Relaxed structures: Mg2Cd3Zn3S8

One point defect at a time was put into Mg2Cd3Zn3S8: Cd vacancy (site 1 of 3); F interstitial. The perfect cell has 32 atoms. Its lattice was held, and the atoms relaxed.

Mg2Cd3Zn3S8 (Pm), relaxed in r2SCAN+D3(BJ):
{"group": "Pm", "cell": {"a": 6.45, "b": 3.95, "c": 13.87, "beta": 90.01}, "sites": [["Cd", "1a", 0.5012, 0, 0.8448], ["Cd", "1a", 0.9998, 0, 0.6733], ["Cd", "1b", 0.4998, 0.5, 0.5716], ["Mg", "1a", 0.9948, 0, 0.1626], ["Mg", "1b", 0.9985, 0.5, 0.4074], ["S", "1a", 0.3783, 0, 0.1655], ["S", "1a", 0.3904, 0, 0.6709], ["S", "1a", 0.8636, 0, 0.327], ["S", "1a", 0.8929, 0, 0.8481], ["S", "1b", 0.3576, 0.5, 0.9348], ["S", "1b", 0.3785, 0.5, 0.3983], ["S", "1b", 0.8596, 0.5, 0.0816], ["S", "1b", 0.8906, 0.5, 0.5742], ["Zn", "1a", 0.5011, 0, 0.324], ["Zn", "1b", 0.4963, 0.5, 0.0895], ["Zn", "1b", 0.997, 0.5, 0.9265]]}

A neutral Cd vacancy (site 1 of 3) in Mg2Cd3Zn3S8 (Pm), 32-atom cell, spin-polarized, relaxed in r2SCAN:
31
Lattice="-6.4832 -3.9733 -0.0006 6.4832 -3.9733 0.0006 0.0012 3.9733 13.9343" pbc="T T T"
S 0.894 -5.96 1.148
S 0.889 -1.987 1.139
Zn -3.233 -1.987 1.238
Zn 3.243 -1.987 1.239
S -2.466 -3.973 2.304
Mg 0.033 -3.972 2.293
S 4.017 -3.974 2.304
Mg 0.033 -0.001 2.293
Zn -3.237 -3.977 4.553
S 0.894 -3.958 4.581
Zn 3.246 -3.97 4.553
S 0.894 -0.015 4.581
S -2.464 -1.987 5.493
S 4.092 -1.987 5.56
Mg 0.107 -5.96 5.75
Mg -0.019 -1.987 5.712
S 0.737 -1.987 8.024
Cd 3.262 -1.987 7.98
S -5.674 -1.987 8.1
S -2.557 -0.078 9.278
S 3.927 0.078 9.279
Cd -0.04 -3.974 9.364
Cd -0.04 0.001 9.364
Cd -3.237 0.002 11.69
Cd 3.246 -0.002 11.691
S 0.688 -3.966 11.815
S 0.688 -0.007 11.815
Zn 0.006 -1.987 12.915
Zn 0.014 1.987 12.899
S -2.342 -1.987 13.013
S -2.338 1.987 13.005

A neutral Cd vacancy (site 1 of 3) in Mg2Cd3Zn3S8 (Pm), 32-atom cell, spin-polarized, relaxed in PBEsol (doubtful):
31
Lattice="-6.4511 -3.9487 -0.0006 6.4511 -3.9487 0.0006 0.0012 3.9487 13.8263" pbc="T T T"
S 0.895 -5.923 1.117
S 0.884 -1.974 1.112
Zn -3.215 -1.974 1.218
Zn 3.223 -1.974 1.22
S -2.466 -3.951 2.281
Mg 0.03 -3.95 2.281
S 3.986 -3.946 2.282
Mg 0.03 0.002 2.281
Zn 3.25 -3.956 4.536
Zn -3.201 -3.941 4.535
S 0.91 -3.94 4.559
S 0.91 -0.008 4.559
S -2.441 -1.974 5.481
S 4.068 -1.974 5.552
Mg -0.009 -1.974 5.686
Mg 0.121 -5.923 5.76
S 0.744 -1.974 8.013
Cd 3.258 -1.974 7.969
S -5.568 -1.974 8.09
S -2.571 -0.142 9.17
S 3.88 0.142 9.171
Cd -0.086 -3.979 9.28
Cd -0.086 0.031 9.28
Cd -3.226 -0.002 11.561
Cd 3.225 0.002 11.561
S 0.682 -3.942 11.705
S 0.682 -0.006 11.705
Zn 0.002 -1.974 12.796
Zn 0.009 1.974 12.781
S -2.34 -1.974 12.889
S -2.336 1.974 12.873

A neutral Cd vacancy (site 1 of 3) in Mg2Cd3Zn3S8 (Pm), 32-atom cell, spin-polarized, relaxed in r2SCAN+D3(BJ):
31
Lattice="-6.45 -3.9501 -0.0004 6.45 -3.9501 0.0004 0.0009 3.9501 13.8702" pbc="T T T"
S 0.886 -5.925 1.141
S 0.881 -1.975 1.131
Zn -3.219 -1.975 1.23
Zn 3.224 -1.975 1.241
S 3.994 -3.953 2.301
S -2.456 -3.947 2.3
Mg 0.029 -3.949 2.285
Mg 0.029 -0.001 2.285
Zn -3.218 -3.953 4.546
Zn 3.232 -3.947 4.546
S 0.89 -3.931 4.561
S 0.89 -0.019 4.561
S -2.465 -1.975 5.51
S 4.084 -1.975 5.54
Mg 0.12 -5.925 5.73
Mg -0.028 -1.975 5.694
S 0.747 -1.975 7.988
Cd 3.263 -1.975 7.955
S -5.61 -1.975 8.066
S -2.553 -0.118 9.209
S 3.897 0.118 9.209
Cd -0.046 -3.952 9.316
Cd -0.046 0.002 9.316
Cd -3.22 -0.004 11.616
Cd 3.23 0.004 11.616
S 0.681 -3.943 11.755
S 0.681 -0.007 11.755
Zn 0.009 1.975 12.836
Zn 0.003 -1.975 12.854
S -2.333 1.975 12.935
S -2.335 -1.975 12.956

A neutral F interstitial in Mg2Cd3Zn3S8 (Pm), 32-atom cell, relaxed in r2SCAN:
33
Lattice="-6.4832 -3.9733 -0.0006 6.4832 -3.9733 0.0006 0.0012 3.9733 13.9343" pbc="T T T"
S 1.031 -1.987 0.995
S 0.819 -5.96 1.342
Zn 3.325 -1.987 1.262
Zn -3.327 -1.987 1.366
S -2.475 -3.994 2.341
S 4.008 -3.953 2.341
Mg 0.022 -3.703 2.5
Mg 0.022 -0.27 2.5
F -0.504 -1.987 3.431
Zn 3.34 -4.009 4.586
Zn -3.143 -3.937 4.585
S 1.047 -4.091 4.727
S 1.047 0.117 4.727
Mg 0.018 -1.987 5.385
S 4.107 -1.987 5.618
S -2.416 -1.987 5.718
Mg 0.072 -5.96 5.852
S 0.674 -1.987 7.917
Cd 3.196 -1.987 7.975
Cd -3.257 -1.987 8.068
S -5.776 -1.987 8.196
Cd -0.008 -3.883 9.418
Cd -0.008 -0.09 9.418
S -2.543 0.028 9.417
S 3.94 -0.028 9.417
Cd -3.259 0.008 11.847
Cd 3.224 -0.008 11.848
S 0.687 -3.933 11.854
S 0.687 -0.04 11.854
Zn 0.009 1.987 12.888
S -2.271 -1.987 13.034
Zn 0.075 -1.987 13.096
S -2.339 1.987 13.121

A neutral F interstitial in Mg2Cd3Zn3S8 (Pm), 32-atom cell, relaxed in PBEsol:
33
Lattice="-6.4511 -3.9487 -0.0006 6.4511 -3.9487 0.0006 0.0012 3.9487 13.8263" pbc="T T T"
S 1.027 -1.974 0.973
Zn 3.306 -1.974 1.244
S 0.817 -5.923 1.324
Zn -3.309 -1.974 1.348
S -2.469 -3.969 2.318
S 3.982 -3.928 2.318
Mg 0.025 -3.693 2.469
Mg 0.025 -0.256 2.469
F -0.514 -1.974 3.403
Zn 3.329 -3.986 4.553
Zn -3.122 -3.911 4.553
S 1.049 -4.073 4.692
S 1.049 0.124 4.692
Mg 0.025 -1.974 5.356
S 4.071 -1.974 5.583
S -2.407 -1.974 5.685
Mg 0.061 -5.923 5.83
S 0.678 -1.974 7.868
Cd 3.178 -1.974 7.925
Cd -3.243 -1.974 8.016
S -5.738 -1.974 8.164
Cd -0.012 -3.855 9.35
Cd -0.012 -0.094 9.35
S -2.524 0.027 9.342
S 3.927 -0.027 9.343
Cd -3.246 0.008 11.75
S 0.69 -3.907 11.758
S 0.69 -0.042 11.758
Cd 3.205 -0.008 11.75
Zn 0.004 1.974 12.773
S -2.26 -1.974 12.92
Zn 0.074 -1.974 12.982
S -2.329 1.974 13.008

A neutral F interstitial in Mg2Cd3Zn3S8 (Pm), 32-atom cell, relaxed in r2SCAN+D3(BJ):
33
Lattice="-6.45 -3.9501 -0.0004 6.45 -3.9501 0.0004 0.0009 3.9501 13.8702" pbc="T T T"
S 1.025 -1.975 0.987
S 0.812 -5.925 1.344
Zn 3.309 -1.975 1.256
Zn -3.31 -1.975 1.367
S -2.457 -3.972 2.327
S 3.993 -3.929 2.328
Mg 0.027 -3.686 2.486
Mg 0.027 -0.264 2.486
F -0.507 -1.975 3.415
Zn 3.333 -3.987 4.563
Zn -3.117 -3.913 4.562
S 1.049 -4.069 4.704
S 1.049 0.118 4.704
Mg 0.024 -1.975 5.36
S 4.092 -1.975 5.587
S -2.398 -1.975 5.696
Mg 0.074 -5.925 5.827
S 0.667 -1.975 7.87
Cd 3.18 -1.975 7.929
Cd -3.245 -1.975 8.031
S -5.753 -1.975 8.162
Cd -0.011 -3.854 9.376
Cd -0.011 -0.096 9.376
S -2.537 0.03 9.376
S 3.913 -0.03 9.376
S 0.678 -3.908 11.8
Cd -3.248 0.009 11.794
S 0.678 -0.042 11.8
Cd 3.202 -0.009 11.795
Zn 0.002 1.975 12.826
S -2.259 -1.975 12.973
Zn 0.075 -1.975 13.041
S -2.332 1.975 13.066
